Relaxed structures: SrNbO3

Biaxial strain was applied to SrNbO3 in the (001) plane. Positive strain is tensile. Indices refer to the conventional cell of the ordered crystal (Pm-3m). The atoms and the rest of the lattice relaxed, so that the only stress is the imposed one.

SrNbO3 (Pm-3m), unstable to distortion according to a learned potential, relaxed in WC (SIESTA):
{"group": "Pm-3m", "cell": {"a": 4.027}, "sites": [["Nb", "1a", 0, 0, 0], ["O", "3d", 0, 0, 0.5], ["Sr", "1b", 0.5, 0.5, 0.5]]}

SrNbO3 (Pm-3m), -1% biaxial strain in the (001) plane, relaxed in PBE (VASP):
{"group": "P4/mmm", "cell": {"a": 4.021, "c": 4.088}, "sites": [["Nb", "1a", 0, 0, 0], ["O", "1b", 0, 0, 0.5], ["O", "2f", 0, 0.5, 0], ["Sr", "1d", 0.5, 0.5, 0.5]]}

SrNbO3 (Pm-3m), -1% biaxial strain in the (001) plane, relaxed in WC (SIESTA):
{"group": "P4/mmm", "cell": {"a": 3.987, "c": 4.051}, "sites": [["Nb", "1a", 0, 0, 0], ["O", "1b", 0, 0, 0.5], ["O", "2f", 0, 0.5, 0], ["Sr", "1d", 0.5, 0.5, 0.5]]}

SrNbO3 (Pm-3m), -0.5% biaxial strain in the (001) plane, relaxed in PBE (VASP):
{"group": "P4/mmm", "cell": {"a": 4.041, "c": 4.075}, "sites": [["Nb", "1a", 0, 0, 0], ["O", "1b", 0, 0, 0.5], ["O", "2f", 0, 0.5, 0], ["Sr", "1d", 0.5, 0.5, 0.5]]}

SrNbO3 (Pm-3m), -0.5% biaxial strain in the (001) plane, relaxed in r2SCAN (VASP):
{"group": "P4/mmm", "cell": {"a": 4.018, "c": 4.051}, "sites": [["Nb", "1a", 0, 0, 0], ["O", "1b", 0, 0, 0.5], ["O", "2f", 0, 0.5, 0], ["Sr", "1d", 0.5, 0.5, 0.5]]}

SrNbO3 (Pm-3m), -0.5% biaxial strain in the (001) plane, relaxed in WC (SIESTA):
{"group": "P4/mmm", "cell": {"a": 4.007, "c": 4.039}, "sites": [["Nb", "1a", 0, 0, 0], ["O", "1b", 0, 0, 0.5], ["O", "2f", 0, 0.5, 0], ["Sr", "1d", 0.5, 0.5, 0.5]]}

SrNbO3 (Pm-3m), +0.5% biaxial strain in the (001) plane, relaxed in PBE (VASP):
{"group": "P4/mmm", "cell": {"a": 4.082, "c": 4.049}, "sites": [["Nb", "1a", 0, 0, 0], ["O", "1b", 0, 0, 0.5], ["O", "2f", 0, 0.5, 0], ["Sr", "1d", 0.5, 0.5, 0.5]]}

SrNbO3 (Pm-3m), +0.5% biaxial strain in the (001) plane, relaxed in r2SCAN (VASP):
{"group": "P4/mmm", "cell": {"a": 4.059, "c": 4.026}, "sites": [["Nb", "1a", 0, 0, 0], ["O", "1b", 0, 0, 0.5], ["O", "2f", 0, 0.5, 0], ["Sr", "1d", 0.5, 0.5, 0.5]]}

SrNbO3 (Pm-3m), +0.5% biaxial strain in the (001) plane, relaxed in WC (SIESTA):
{"group": "P4/mmm", "cell": {"a": 4.047, "c": 4.015}, "sites": [["Nb", "1a", 0, 0, 0], ["O", "1b", 0, 0, 0.5], ["O", "2f", 0, 0.5, 0], ["Sr", "1d", 0.5, 0.5, 0.5]]}

SrNbO3 (Pm-3m), +1% biaxial strain in the (001) plane, relaxed in PBE (VASP):
{"group": "P4/mmm", "cell": {"a": 4.102, "c": 4.037}, "sites": [["Nb", "1a", 0, 0, 0], ["O", "1b", 0, 0, 0.5], ["O", "2f", 0, 0.5, 0], ["Sr", "1d", 0.5, 0.5, 0.5]]}

SrNbO3 (Pm-3m), +1% biaxial strain in the (001) plane, relaxed in WC (SIESTA):
{"group": "P4/mmm", "cell": {"a": 4.068, "c": 4.004}, "sites": [["Nb", "1a", 0, 0, 0], ["O", "1b", 0, 0, 0.5], ["O", "2f", 0, 0.5, 0], ["Sr", "1d", 0.5, 0.5, 0.5]]}

SrNbO3 (Pm-3m), +1% biaxial strain in the (001) plane, other dimensions held, relaxed in PBE (VASP):
{"group": "P4/mmm", "cell": {"a": 4.102, "c": 4.062}, "sites": [["Nb", "1a", 0, 0, 0], ["O", "1b", 0, 0, 0.5], ["O", "2f", 0, 0.5, 0], ["Sr", "1d", 0.5, 0.5, 0.5]]}

SrNbO3 (Pm-3m), +1% biaxial strain in the (001) plane, other dimensions held, relaxed in r2SCAN (VASP):
{"group": "P4/mmm", "cell": {"a": 4.079, "c": 4.039}, "sites": [["Nb", "1a", 0, 0, 0], ["O", "1b", 0, 0, 0.5], ["O", "2f", 0, 0.5, 0], ["Sr", "1d", 0.5, 0.5, 0.5]]}

SrNbO3 (Pm-3m), +1% biaxial strain in the (001) plane, other dimensions held, relaxed in WC (SIESTA):
{"group": "P4/mmm", "cell": {"a": 4.068, "c": 4.027}, "sites": [["Nb", "1a", 0, 0, 0], ["O", "1b", 0, 0, 0.5], ["O", "2f", 0, 0.5, 0], ["Sr", "1d", 0.5, 0.5, 0.5]]}
